Crystal record: Mo2TiTe6 (R-3)

Mo2TiTe6 was modelled from Hf2TiTe6 (R-3; itself made from HfTe2 by substitution) by replacing Hf by Mo.

r2SCAN+rVV10: meta-GGA DFT (our DFT code), gave the structure
rVV10: plane-wave DFT (our DFT code), relaxed for itself
LDA+SOC: plane-wave DFT (VASP), at the r2SCAN+rVV10 geometry
LDA: plane-wave DFT (VASP), at the r2SCAN+rVV10 geometry

Computing times, on virtual CPUs of a shared AMD EPYC server
Method | k-points | One run
r2SCAN+rVV10 (our DFT code) | 6×6×6 | 94 s on 1 CPU
rVV10 (our DFT code) | 6×6×6 | 55 s on 1 CPU
LDA+SOC (VASP) | 6×6×6 | not given
LDA (VASP) | 6×6×6 | not given
mBEEF (VASP) | 6×6×6 | not given
r2SCAN (VASP) | 6×6×6 | not given
HSE06 (our DFT code) | 3×3×3 | 45 s on 2 CPUs
One run is the wall time to compute the 9-atom cell from scratch, at fixed geometry with those k-points, plus any analysis of its bands, orbitals and charges, which differs between methods.

The density of states is a broadened average over interpolated bands, and can be 20% or more from the value at the Fermi level itself.

Property | Method and value
Formation energy (eV/atom) | r2SCAN+rVV10 gives −0.347, rVV10 gives −0.217
Volume per atom (Å³) | r2SCAN+rVV10 gives 26.27, rVV10 gives 27.01
Density of states at E_F (states/eV per atom) | r2SCAN+rVV10 gives 0.44, rVV10 gives 0.57, LDA+SOC gives 0.55, LDA gives 0.54
Highest phonon at Γ (cm⁻¹) | r2SCAN+rVV10 gives 303, rVV10 gives 276

It has no band gap in r2SCAN+rVV10, and the states at the Fermi level are mainly Mo d and Te p.

At 0 K, r2SCAN+rVV10 finds it unstable, with imaginary vibration at the zone centre (down to 29i cm⁻¹).

The crystal is trigonal (R-3). Its primitive cell in POSCAR format:
Mo2TiTe6
1.0
3.1136 1.7976 7.0409
-3.1136 1.7976 7.0409
0 -3.5952 7.0409
Ti Te Mo
1 6 2
Direct
0 0 0
0.4158 0.0846 0.7536
0.5842 0.9154 0.2464
0.7536 0.4158 0.0846
0.9154 0.2464 0.5842
0.0846 0.7536 0.4158
0.2464 0.5842 0.9154
0.3333 0.3333 0.3333
0.6667 0.6667 0.6667